Sc4PtNi2Ge (R-3m)

Sc4PtNi2Ge was derived from Sc4PtCu2Ga (R-3m) by replacing Cu by Ni, then replacing Ga by Ge.

How was it computed?
The DFT code relaxed the cell in r2SCAN, with the DFT code's soft PAW datasets, plane waves to 500 eV, Gaussian smearing of 0.1 eV. A copy was also relaxed with PBEsol and the machine-learned potential MACE-MPA-0.

Computing times, on virtual CPUs of a shared AMD EPYC server
Method | k-points | One run
r2SCAN | 9×9×9 | 96 s on 1 CPU
PBEsol | 9×9×9 | 58 s on 1 CPU
r2SCAN+rVV10 | 9×9×9 | 46 s on 1 CPU
MACE-MPA-0 | n/a | under 1 s on 1 CPU
PBEsol+DMFT (w2dynamics) | 8×8×8 | not given
One run is the wall time to compute the 8-atom cell from scratch, at fixed geometry with those k-points, plus any analysis of its bands, orbitals and charges, which differs between methods. DMFT's k-points and times are for primitive cells, which can have fewer atoms, and one run covers its bands and all the iterations of its loop.

A machine-learned potential finds that this structure, once disturbed, distorts and gains at least 7 meV per atom. The properties listed below are for a state with no moment on Ni. The density of states is a broadened average over interpolated bands, and can be 20% or more from the value at the Fermi level itself.

What does the calculation predict?
Formation energy (eV/atom): r2SCAN gives −0.783, PBEsol gives −0.766, MACE-MPA-0 gives −0.750
Volume per atom (Å³): r2SCAN gives 16.89, PBEsol gives 16.49, MACE-MPA-0 gives 17.11
Bulk modulus (GPa): r2SCAN gives 119, PBEsol gives 121, MACE-MPA-0 gives 102
Density of states at E_F (states/eV per atom): r2SCAN gives 0.64, PBEsol gives 0.69
Shear modulus (GPa): r2SCAN gives 41, PBEsol gives 42, MACE-MPA-0 gives 30

It has no band gap in r2SCAN, and the states at the Fermi level are mainly Sc d and Ni d. Dynamical mean-field theory (PBEsol+DMFT in w2dynamics; U = 8.5 eV and J = 0.93 eV on Ni d) describes the paramagnet at 600 K. Such results depend on U and J. The paramagnet is a Fermi liquid. It has a mass enhancement of 1.1 and no large unscreened d moment.

What is known of its stability?
At 0 K, PBEsol finds no imaginary vibration at the zone centre.

Where are the atoms?
The crystal is trigonal (R-3m). Its primitive cell in fractional coordinates:
a, b, c = 4.565, 4.565, 7.935 Å; α, β, γ = 106.72°, 106.72°, 60°
Sc 0.1234 0.1234 0.3703
Sc 0.8766 0.8766 0.6297
Sc 0.3738 0.3738 0.1214
Sc 0.6262 0.6262 0.8786
Ni 0.2475 0.2475 0.7425
Ni 0.7525 0.7525 0.2575
Ge 0.5 0.5 0.5
Pt 0 0 0